Relaxed structures: CuBr

In a sheet of CuBr, every Cu atom was replaced by Li, Ag or Au. Each began in the structure of CuBr, and the atoms and the in-plane lattice relaxed within its symmetry.

A sheet of CuBr, relaxed in vdW-DF (SIESTA):
4
Lattice="4.1055 0 0 -2.0527 3.5554 0 0 0 16.6044" pbc="T T F"
Br 0 0 6.437
Cu 2.053 1.185 7.554
Cu 0 0 9.05
Br 2.053 1.185 10.167

A sheet of LiBr, relaxed in PBEsol (VASP):
4
Lattice="4.2475 0 0 -2.1237 3.6784 0 0 0 16.5494" pbc="T T F"
Br 0 0 6.738
Li 2.124 1.226 7.226
Li 0 0 9.323
Br 2.124 1.226 9.811

A sheet of LiBr, relaxed in vdW-DF (SIESTA):
4
Lattice="4.4059 0 0 -2.203 3.8156 0 0 0 16.5494" pbc="T T F"
Br 0 0 6.694
Li 2.203 1.272 7.145
Li 0 0 9.405
Br 2.203 1.272 9.855

A sheet of AgBr, relaxed in PBEsol (VASP):
4
Lattice="4.2459 0 0 -2.123 3.6771 0 0 0 17.2554" pbc="T T F"
Br 0 0 6.688
Ag 2.123 1.226 7.828
Ag 0 0 9.427
Br 2.123 1.226 10.567

A sheet of AgBr, relaxed in r2SCAN (VASP):
4
Lattice="4.3353 0 0 -2.1677 3.7545 0 0 0 17.2554" pbc="T T F"
Br 0 0 6.678
Ag 2.168 1.251 7.796
Ag 0 0 9.46
Br 2.168 1.251 10.577

A sheet of AgBr, relaxed in vdW-DF (SIESTA):
4
Lattice="4.5995 0 0 -2.2997 3.9833 0 0 0 17.2554" pbc="T T F"
Br 0 0 6.666
Ag 2.3 1.328 7.648
Ag 0 0 9.608
Br 2.3 1.328 10.589

A sheet of AuBr, unstable to distortion according to a learned potential, relaxed in PBEsol (VASP):
4
Lattice="4.0907 0 0 -2.0453 3.5426 0 0 0 17.6536" pbc="T T F"
Br 0 0 6.691
Au 2.045 1.181 8.127
Au 0 0 9.527
Br 2.045 1.181 10.963

A sheet of AuBr, unstable to distortion according to a learned potential, relaxed in vdW-DF (SIESTA):
4
Lattice="4.3312 0 0 -2.1656 3.751 0 0 0 17.6536" pbc="T T F"
Br 0 0 6.577
Au 2.166 1.25 8.082
Au 0 0 9.571
Br 2.166 1.25 11.077
